Relaxed structures: RhCo5Pt2

One point defect at a time was put into RhCo5Pt2: Pt-on-Co antisite (next to 8 Co and 4 Pt); Co vacancy (next to 6 Co, 4 Pt and 2 Rh); Pt vacancy. The perfect cell has 32 atoms. Its lattice was held, and the atoms relaxed.

RhCo5Pt2 (I4/mmm), spin-polarized, relaxed in PBEsol:
{"group": "I4/mmm", "cell": {"a": 5.205, "c": 7.193}, "sites": [["Co", "2b", 0, 0, 0.5], ["Co", "8f", 0.25, 0.25, 0.25], ["Pt", "4c", 0, 0.5, 0], ["Rh", "2a", 0, 0, 0]]}

A neutral Pt-on-Co antisite (next to 8 Co and 4 Pt) in RhCo5Pt2 (I4/mmm), 32-atom cell, spin-polarized, relaxed in PBEsol:
{"group": "I4/mmm", "cell": {"a": 7.36, "c": 14.386}, "sites": [["Co", "2a", 0, 0, 0], ["Co", "4d", 0, 0.5, 0.25], ["Co", "16n", 0, 0.2507, 0.1258], ["Co", "16n", 0, 0.2579, 0.3734], ["Pt", "2b", 0, 0, 0.5], ["Pt", "8f", 0.25, 0.25, 0.25], ["Pt", "8h", 0.2448, 0.2448, 0], ["Rh", "4c", 0, 0.5, 0], ["Rh", "4e", 0, 0, 0.2513]]}

A neutral Co vacancy (next to 6 Co, 4 Pt and 2 Rh) in RhCo5Pt2 (I4/mmm), 32-atom cell, spin-polarized, relaxed in PBEsol:
{"group": "C2/m", "cell": {"a": 16.16, "b": 7.36, "c": 7.36, "beta": 117.1}, "sites": [["Co", "2a", 0, 0, 0], ["Co", "2c", 0, 0, 0.5], ["Co", "2d", 0, 0.5, 0.5], ["Co", "4e", 0.25, 0.25, 0], ["Co", "4f", 0.25, 0.25, 0.5], ["Co", "4i", 0.1242, 0, 0.3748], ["Co", "4i", 0.1262, 0.5, 0.8749], ["Co", "4i", 0.2479, 0.5, 0.2478], ["Co", "4i", 0.2488, 0, 0.2532], ["Co", "8j", 0.0003, 0.2469, 0.2522], ["Pt", "8j", 0.1225, 0.2531, 0.1216], ["Pt", "8j", 0.1257, 0.2499, 0.6256], ["Rh", "4i", 0.1231, 0.5, 0.3716], ["Rh", "4i", 0.1254, 0, 0.8755]]}

A neutral Pt vacancy in RhCo5Pt2 (I4/mmm), 32-atom cell, spin-polarized, relaxed in PBEsol:
{"group": "Fmmm", "cell": {"a": 10.409, "b": 10.409, "c": 14.386}, "sites": [["Co", "8d", 0.25, 0, 0.25], ["Co", "8h", 0, 0.2444, 0], ["Co", "32p", 0.1205, 0.1228, 0.1216], ["Co", "32p", 0.125, 0.1243, 0.3748], ["Pt", "4b", 0, 0, 0.5], ["Pt", "8e", 0.25, 0.25, 0], ["Pt", "8f", 0.25, 0.25, 0.25], ["Pt", "8i", 0, 0, 0.2485], ["Rh", "8c", 0, 0.25, 0.25], ["Rh", "8g", 0.2423, 0, 0]]}
